Relaxed structures: SnS2

In SnS2, every Sn atom was replaced by Ti, V or W. Each began in the structure of SnS2, and the atoms and the lattice relaxed within its symmetry.

SnS2 (P63mc), relaxed in rev-vdW-DF2 (VASP):
{"group": "P6_3mc", "cell": {"a": 3.685, "c": 11.758}, "sites": [["S", "2a", 0, 0, 0.4987], ["S", "2b", "1/3", "2/3", 0.2512], ["Sn", "2b", "1/3", "2/3", 0.6251]]}

TiS2 (P63mc), relaxed in rev-vdW-DF2 (VASP):
{"group": "P6_3mc", "cell": {"a": 3.386, "c": 11.605}, "sites": [["S", "2a", 0, 0, 0.0019], ["S", "2b", "1/3", "2/3", 0.2478], ["Ti", "2b", "1/3", "2/3", 0.6253]]}

VS2 (P63mc), relaxed in rev-vdW-DF2 (VASP):
{"group": "P6_3mc", "cell": {"a": 3.16, "c": 11.727}, "sites": [["S", "2a", 0, 0, 0.4997], ["S", "2b", "1/3", "2/3", 0.2503], ["V", "2b", "1/3", "2/3", 0.625]]}

WS2 (P63mc), unstable to distortion according to a learned potential, relaxed in rev-vdW-DF2 (VASP):
{"group": "P6_3mc", "cell": {"a": 3.187, "c": 12.067}, "sites": [["S", "2a", 0, 0, 0.4934], ["S", "2b", "1/3", "2/3", 0.2566], ["W", "2b", "1/3", "2/3", 0.625]]}

VS2 (P63mc), held on the lattice of SnS2, spin-polarized, relaxed in rev-vdW-DF2 (VASP):
{"group": "P6_3mc", "cell": {"a": 3.685, "c": 11.765}, "sites": [["S", "2a", 0, 0, 0.0195], ["S", "2b", "1/3", "2/3", 0.2304], ["V", "2b", "1/3", "2/3", 0.6251]]}
